Relaxed structures: ZrTiPb2

The amount of W in ZrTiPb2 was varied, by putting it in place of one Ti atom in cells of 32 and 16 atoms. In each cell the atoms and the lattice relaxed.

W substituting for Ti in ZrTiPb2 (Pmma), 12.5% W, relaxed in LDA (VASP):
{"group": "Fmm2", "cell": {"a": 16.282, "b": 16.705, "c": 10.086}, "sites": [["Pb", "8c", 0, 0.1273, 0.7476], ["Pb", "8c", 0, 0.1273, 0.2519], ["Pb", "16e", 0.124, 0.1273, 0], ["Pb", "16e", 0.126, 0.1234, 0.4998], ["Pb", "16e", 0.25, 0.1227, 0.7499], ["Ti", "4a", 0, 0, 0.5004], ["Ti", "8b", 0.25, 0.25, 0.4995], ["Ti", "8c", 0, 0.2482, 0.4996], ["Ti", "8d", 0.247, 0, 0.0008], ["W", "4a", 0, 0, 0.0007], ["Zr", "8d", 0.1211, 0, 0.762], ["Zr", "8d", 0.1211, 0, 0.2398], ["Zr", "16e", 0.1267, 0.2499, 0.7494]]}

W substituting for Ti in ZrTiPb2 (Pmma), 12.5% W, relaxed in TPSS (VASP) (doubtful):
{"group": "Fmm2", "cell": {"a": 16.489, "b": 17.075, "c": 10.191}, "sites": [["Pb", "8c", 0, 0.1271, 0.2505], ["Pb", "8c", 0, 0.1271, 0.7496], ["Pb", "16e", 0.1239, 0.1267, 0], ["Pb", "16e", 0.1256, 0.1235, 0.5], ["Pb", "16e", 0.25, 0.1227, 0.2501], ["Ti", "4a", 0, 0, 0.5], ["Ti", "8b", 0.25, 0.25, 0.4999], ["Ti", "8c", 0, 0.2481, 0.4998], ["Ti", "8d", 0.2475, 0, 0.9999], ["W", "4a", 0, 0, 0.9998], ["Zr", "8d", 0.121, 0, 0.2394], ["Zr", "8d", 0.121, 0, 0.7604], ["Zr", "16e", 0.1266, 0.25, 0.7501]]}

W substituting for Ti in ZrTiPb2 (Pmma), 25% W, relaxed in LDA (VASP):
{"group": "Fmm2", "cell": {"a": 8.092, "b": 16.741, "c": 10.081}, "sites": [["Pb", "8c", 0, 0.1247, 0.1275], ["Pb", "8c", 0, 0.1247, 0.6225], ["Pb", "16e", 0.2485, 0.1255, 0.875], ["Ti", "4a", 0, 0, 0.875], ["Ti", "8c", 0, 0.25, 0.375], ["W", "4a", 0, 0, 0.3751], ["Zr", "8b", 0.25, 0.25, 0.125], ["Zr", "8d", 0.25, 0, 0.625]]}

W substituting for Ti in ZrTiPb2 (Pmma), 25% W, relaxed in TPSS (VASP) (doubtful):
{"group": "Fmmm", "cell": {"a": 8.161, "b": 10.187, "c": 17.159}, "sites": [["Pb", "16m", 0, 0.2481, 0.1246], ["Pb", "16n", 0.2499, 0, 0.3749], ["Ti", "4b", 0, 0, 0.5], ["Ti", "8i", 0, 0, 0.2505], ["W", "4a", 0, 0, 0], ["Zr", "8e", 0.25, 0.25, 0], ["Zr", "8f", 0.25, 0.25, 0.25]]}
